Relaxed structures: LiNbO3

In LiNbO3, one Nb atom in 8 was replaced by Zn, Ga or Pd. All runs used one cell of 40 atoms, in which the atoms and the lattice relaxed.

Zn substituting for Nb in LiNbO3 (R3c), 1 in 8, spin-polarized, relaxed in r2SCAN (VASP):
{"group": "R3", "cell": {"a": 10.263, "c": 13.957}, "sites": [["Li", "3a", 0, 0, 0.0084], ["Li", "3a", 0, 0, 0.4966], ["Li", "9b", 0.0049, 0.4967, 0.4993], ["Li", "9b", 0.1605, 0.3355, 0.3331], ["Nb", "3a", 0, 0, 0.7167], ["Nb", "9b", 0.0016, 0.504, 0.2167], ["Nb", "9b", 0.0067, 0.5009, 0.7206], ["O", "9b", 0.0029, 0.3129, 0.9449], ["O", "9b", 0.007, 0.1614, 0.1108], ["O", "9b", 0.0091, 0.8139, 0.9479], ["O", "9b", 0.0095, 0.1884, 0.4436], ["O", "9b", 0.016, 0.8561, 0.6142], ["O", "9b", 0.0168, 0.6708, 0.1211], ["O", "9b", 0.172, 0.1597, 0.2866], ["O", "9b", 0.1738, 0.0277, 0.7801], ["Zn", "3a", 0, 0, 0.2067]]}

Zn substituting for Nb in LiNbO3 (R3c), 1 in 8, spin-polarized, relaxed in PBEsol (Quantum ESPRESSO):
{"group": "R3", "cell": {"a": 10.237, "c": 13.839}, "sites": [["Li", "3a", 0, 0, 0.0069], ["Li", "3a", 0, 0, 0.499], ["Li", "9b", 0.0025, 0.4998, 0.9975], ["Li", "9b", 0.1669, 0.3375, 0.8335], ["Nb", "3a", 0, 0, 0.7183], ["Nb", "9b", 0.0023, 0.5039, 0.2165], ["Nb", "9b", 0.1645, 0.3342, 0.0503], ["O", "9b", 0.001, 0.3134, 0.949], ["O", "9b", 0.0015, 0.6859, 0.4501], ["O", "9b", 0.009, 0.1888, 0.4475], ["O", "9b", 0.009, 0.8138, 0.9476], ["O", "9b", 0.0151, 0.8553, 0.6155], ["O", "9b", 0.0152, 0.1627, 0.1128], ["O", "9b", 0.1728, 0.0243, 0.7826], ["O", "9b", 0.1757, 0.153, 0.282], ["Zn", "3a", 0, 0, 0.2068]]}

Ga substituting for Nb in LiNbO3 (R3c), 1 in 8, spin-polarized, relaxed in r2SCAN (VASP):
{"group": "R3", "cell": {"a": 10.217, "c": 13.943}, "sites": [["Ga", "3a", 0, 0, 0.2006], ["Li", "3a", 0, 0, 0.4992], ["Li", "3a", 0, 0, 0.9999], ["Li", "9b", 0.0053, 0.502, 0.0015], ["Li", "9b", 0.1645, 0.3334, 0.8332], ["Nb", "3a", 0, 0, 0.7189], ["Nb", "9b", 0.0013, 0.4986, 0.7186], ["Nb", "9b", 0.0034, 0.5033, 0.2176], ["O", "9b", 0.0012, 0.3144, 0.9487], ["O", "9b", 0.002, 0.6858, 0.4488], ["O", "9b", 0.0077, 0.1887, 0.4482], ["O", "9b", 0.011, 0.8134, 0.9463], ["O", "9b", 0.0132, 0.8534, 0.6151], ["O", "9b", 0.0136, 0.1604, 0.1127], ["O", "9b", 0.165, 0.1452, 0.2824], ["O", "9b", 0.1722, 0.0231, 0.7825]]}

Ga substituting for Nb in LiNbO3 (R3c), 1 in 8, spin-polarized, relaxed in PBEsol (Quantum ESPRESSO):
{"group": "R3", "cell": {"a": 10.216, "c": 13.882}, "sites": [["Ga", "3a", 0, 0, 0.2026], ["Li", "3a", 0, 0, 0.0018], ["Li", "3a", 0, 0, 0.4991], ["Li", "9b", 0.0056, 0.5023, 0.9986], ["Li", "9b", 0.165, 0.3348, 0.8327], ["Nb", "3a", 0, 0, 0.7186], ["Nb", "9b", 0.0005, 0.499, 0.7177], ["Nb", "9b", 0.0038, 0.5036, 0.2165], ["O", "9b", 0.0006, 0.3131, 0.9496], ["O", "9b", 0.003, 0.6868, 0.4491], ["O", "9b", 0.0075, 0.1888, 0.4489], ["O", "9b", 0.0109, 0.8125, 0.9467], ["O", "9b", 0.0138, 0.8543, 0.6156], ["O", "9b", 0.0151, 0.1609, 0.1131], ["O", "9b", 0.168, 0.1444, 0.2829], ["O", "9b", 0.1722, 0.0236, 0.7832]]}

Pd substituting for Nb in LiNbO3 (R3c), 1 in 8, spin-polarized, relaxed in r2SCAN (VASP):
{"group": "R3", "cell": {"a": 10.241, "c": 13.797}, "sites": [["Li", "3a", 0, 0, 0.0043], ["Li", "3a", 0, 0, 0.4996], ["Li", "9b", 0.0019, 0.4978, 0.9972], ["Li", "9b", 0.1664, 0.3368, 0.8343], ["Nb", "3a", 0, 0, 0.7178], ["Nb", "9b", 0.1653, 0.8314, 0.5509], ["Nb", "9b", 0.168, 0.83, 0.0494], ["O", "9b", 0.0035, 0.3143, 0.9488], ["O", "9b", 0.0047, 0.6864, 0.4479], ["O", "9b", 0.0071, 0.8175, 0.9478], ["O", "9b", 0.0072, 0.1888, 0.4474], ["O", "9b", 0.0154, 0.8544, 0.614], ["O", "9b", 0.0174, 0.1626, 0.1165], ["O", "9b", 0.1705, 0.1509, 0.2833], ["O", "9b", 0.1722, 0.0218, 0.7812], ["Pd", "3a", 0, 0, 0.2078]]}

Pd substituting for Nb in LiNbO3 (R3c), 1 in 8, spin-polarized, relaxed in PBEsol (Quantum ESPRESSO):
{"group": "R3", "cell": {"a": 10.241, "c": 13.739}, "sites": [["Li", "3a", 0, 0, 0.002], ["Li", "3a", 0, 0, 0.4989], ["Li", "9b", 0.0018, 0.4991, 0.9963], ["Li", "9b", 0.1676, 0.3368, 0.8328], ["Nb", "3a", 0, 0, 0.7174], ["Nb", "9b", 0.1652, 0.8315, 0.5504], ["Nb", "9b", 0.1685, 0.8299, 0.0485], ["O", "9b", 0.0032, 0.3138, 0.9498], ["O", "9b", 0.0049, 0.6874, 0.4484], ["O", "9b", 0.0071, 0.8169, 0.9483], ["O", "9b", 0.0075, 0.1896, 0.4482], ["O", "9b", 0.0161, 0.8553, 0.6148], ["O", "9b", 0.0186, 0.1631, 0.117], ["O", "9b", 0.1713, 0.1503, 0.2836], ["O", "9b", 0.1723, 0.0225, 0.7819], ["Pd", "3a", 0, 0, 0.2074]]}
